Relaxed structures: MnVAsP

In MnVAsP at 1.5 GPa, every Mn atom was replaced by Cr, Co or Re. Each began in the structure of MnVAsP, and the atoms and the lattice relaxed at 1.5 GPa within its symmetry.

MnVAsP (P3m1), at 1.5 GPa, spin-polarized, relaxed in PBEsol (VASP):
{"group": "P3m1", "cell": {"a": 3.171, "c": 6.099}, "sites": [["As", "1c", "2/3", "1/3", 0.7593], ["Mn", "1a", 0, 0, 0.0155], ["P", "1b", "1/3", "2/3", 0.2386], ["V", "1a", 0, 0, 0.4867]]}

CrVAsP (P3m1), at 1.5 GPa, relaxed in PBEsol (VASP):
{"group": "P3m1", "cell": {"a": 3.094, "c": 6.316}, "sites": [["As", "1c", "2/3", "1/3", 0.7556], ["Cr", "1a", 0, 0, 0.0139], ["P", "1b", "1/3", "2/3", 0.2442], ["V", "1a", 0, 0, 0.4863]]}

CrVAsP (P3m1), at 1.5 GPa, relaxed in r2SCAN (VASP):
{"group": "P3m1", "cell": {"a": 3.142, "c": 6.284}, "sites": [["As", "1c", "2/3", "1/3", 0.7556], ["Cr", "1a", 0, 0, 0.0125], ["P", "1b", "1/3", "2/3", 0.2444], ["V", "1a", 0, 0, 0.4875]]}

CoVAsP (P3m1), at 1.5 GPa, relaxed in PBEsol (VASP):
{"group": "P3m1", "cell": {"a": 3.293, "c": 5.572}, "sites": [["As", "1c", "2/3", "1/3", 0.773], ["Co", "1a", 0, 0, 0.0151], ["P", "1b", "1/3", "2/3", 0.2227], ["V", "1a", 0, 0, 0.4891]]}

CoVAsP (P3m1), at 1.5 GPa, relaxed in r2SCAN (VASP):
{"group": "P3m1", "cell": {"a": 3.325, "c": 5.584}, "sites": [["As", "1c", "2/3", "1/3", 0.7726], ["Co", "1a", 0, 0, 0.0151], ["P", "1b", "1/3", "2/3", 0.2225], ["V", "1a", 0, 0, 0.4898]]}

ReVAsP (P3m1), at 1.5 GPa, relaxed in PBEsol (VASP):
{"group": "P3m1", "cell": {"a": 3.165, "c": 6.462}, "sites": [["As", "1c", "2/3", "1/3", 0.7406], ["P", "1b", "1/3", "2/3", 0.2579], ["Re", "1a", 0, 0, 0.0168], ["V", "1a", 0, 0, 0.4847]]}

ReVAsP (P3m1), at 1.5 GPa, relaxed in r2SCAN (VASP):
{"group": "P3m1", "cell": {"a": 3.205, "c": 6.425}, "sites": [["As", "1c", "2/3", "1/3", 0.7412], ["P", "1b", "1/3", "2/3", 0.2565], ["Re", "1a", 0, 0, 0.0158], ["V", "1a", 0, 0, 0.4865]]}
